Relaxed structures: Mn3GaN

In Mn3GaN, one N atom in 7 was replaced by C or O. All runs used one cell of 35 atoms, in which the atoms and the lattice relaxed.

Mn3GaN (R-3m), spin-polarized, relaxed in PBEsol:
{"group": "R-3m", "cell": {"a": 5.265, "c": 6.447}, "sites": [["Ga", "3a", 0, 0, 0], ["Mn", "9e", 0, 0.5, 0], ["N", "3b", 0, 0, 0.5]]}

Mn3GaN (R-3m), spin-polarized, relaxed in r2SCAN (doubtful):
{"group": "R-3m", "cell": {"a": 5.644, "c": 6.906}, "sites": [["Ga", "3a", 0, 0, 0], ["Mn", "9e", 0, 0.5, 0], ["N", "3b", 0, 0, 0.5]]}

C substituting for N in Mn3GaN (R-3m), 1 in 7, spin-polarized, relaxed in PBEsol:
{"group": "R-3", "cell": {"a": 13.951, "c": 6.456}, "sites": [["C", "3b", 0, 0, 0.5], ["Ga", "3a", 0, 0, 0], ["Ga", "18f", 0.0474, 0.2371, 0.666], ["Mn", "9e", 0, 0.5, 0], ["Mn", "18f", 0.0239, 0.6197, 0.3335], ["Mn", "18f", 0.0239, 0.12, 0.3314], ["Mn", "18f", 0.072, 0.8568, 0.9994], ["N", "18f", 0.0478, 0.2386, 0.1658]]}

C substituting for N in Mn3GaN (R-3m), 1 in 7, spin-polarized, relaxed in r2SCAN (doubtful):
{"group": "R-3", "cell": {"a": 14.903, "c": 6.906}, "sites": [["C", "3b", 0, 0, 0.5], ["Ga", "3a", 0, 0, 0], ["Ga", "18f", 0.0474, 0.2372, 0.6656], ["Mn", "9e", 0, 0.5, 0], ["Mn", "18f", 0.0233, 0.1182, 0.3337], ["Mn", "18f", 0.024, 0.6195, 0.3359], ["Mn", "18f", 0.0713, 0.8569, 0.0004], ["N", "18f", 0.0482, 0.2392, 0.1645]]}

O substituting for N in Mn3GaN (R-3m), 1 in 7, spin-polarized, relaxed in PBEsol:
{"group": "R-3", "cell": {"a": 13.936, "c": 6.45}, "sites": [["Ga", "3a", 0, 0, 0], ["Ga", "18f", 0.0477, 0.2385, 0.6671], ["Mn", "9e", 0, 0.5, 0], ["Mn", "18f", 0.024, 0.619, 0.333], ["Mn", "18f", 0.0241, 0.1199, 0.3322], ["Mn", "18f", 0.0714, 0.8573, 0], ["N", "18f", 0.0477, 0.2383, 0.1665], ["O", "3b", 0, 0, 0.5]]}

O substituting for N in Mn3GaN (R-3m), 1 in 7, spin-polarized, relaxed in r2SCAN (doubtful):
{"group": "R-3", "cell": {"a": 15.037, "c": 6.957}, "sites": [["Ga", "3a", 0, 0, 0], ["Ga", "18f", 0.0475, 0.2373, 0.666], ["Mn", "9e", 0, 0.5, 0], ["Mn", "18f", 0.0237, 0.62, 0.3363], ["Mn", "18f", 0.0242, 0.122, 0.3282], ["Mn", "18f", 0.0718, 0.8554, 0], ["N", "18f", 0.0486, 0.24, 0.163], ["O", "3b", 0, 0, 0.5]]}
